Monoclinic TiCr3C2N2 from first principles

This crystal was derived from HfMo3C2N2 (C2/m; itself made from MoN by substitution) by replacing Mo by Cr, then replacing Hf by Ti.

Structure relaxed by r2SCAN in our DFT code. Relaxed separately: the hybrid HSE06 (our DFT code), PBEsol (our DFT code) and the machine-learned potential PET-OMat-S.

Computing times, on virtual CPUs of a shared Intel Xeon server
Method | k-points | One run
r2SCAN (our DFT code) | 13×8×13 | 2.3 min on 2 CPUs
PBEsol (our DFT code) | 13×8×13 | 1.7 min on 2 CPUs
rMS-RPBEl (VASP) | 13×8×13 | not given
r2SCAN+rVV10 (our DFT code) | 13×8×13 | 3.7 min on 1 CPU
HSE06 (our DFT code) | 11×7×11 | 1.8 min on 8 CPUs
PET-OMat-S | n/a | under 1 s on 1 CPU
PBEsol+DMFT (w2dynamics) | 12×8×12 | not given
One run is the wall time to compute the 8-atom cell from scratch, at fixed geometry with those k-points, plus any analysis of its bands, orbitals and charges, which differs between methods. DMFT's k-points and times are for primitive cells, which can have fewer atoms, and one run covers its bands and all the iterations of its loop.

The properties listed below are for a state with no moment on Cr. The formation energy's elemental references include diamond-cubic C. HSE06 tends to make a metal's bands too wide and its moments too large, so a GGA is often nearer to measurement. The density of states is a broadened average over interpolated bands, and can be 20% or more from the value at the Fermi level itself.

Property | r2SCAN | HSE06 | PBEsol | PET-OMat-S
Formation energy (eV/atom) | −0.452 | −0.065 | −0.570 | −0.444
Volume per atom (Å³) | 8.63 | 8.43 | 8.44 | 8.79
Bulk modulus (GPa) | n/a | n/a | n/a | 259
Density of states at E_F (states/eV per atom) | 0.40 | 0.14 | 0.45 | n/a

It has no band gap in r2SCAN, and the states at the Fermi level are mainly Cr d. It has none in HSE06 either. Dynamical mean-field theory (PBEsol+DMFT in w2dynamics; U = 5.7 eV and J = 0.7 eV on Cr d; U = 4.6 eV and J = 0.57 eV on Ti d; a static U of 6 eV on N p) describes the paramagnet at 600 K. Such results depend on U and J, and some true Mott insulators stay metals. The paramagnet is a Fermi liquid. It has a mass enhancement of 1.4 and no large unscreened d moment.

At 0 K, PET-OMat-S finds no imaginary vibration in a supercell of 32 atoms.

The crystal is monoclinic (C2/m). Its primitive cell in extended XYZ format, in Å:
8
Lattice="0 -2.7758 0 1.9301 0 -4.4065 3.7781 1.3879 4.254" pbc="T T T"
C 1.876 0 -0.988
C 3.832 -1.388 0.835
N 2.89 0 2.978
N 2.818 -1.388 -3.131
Cr 3.309 -1.388 -1.104
Cr 2.399 0 0.952
Cr 0.965 -1.388 -2.203
Ti 0 0 0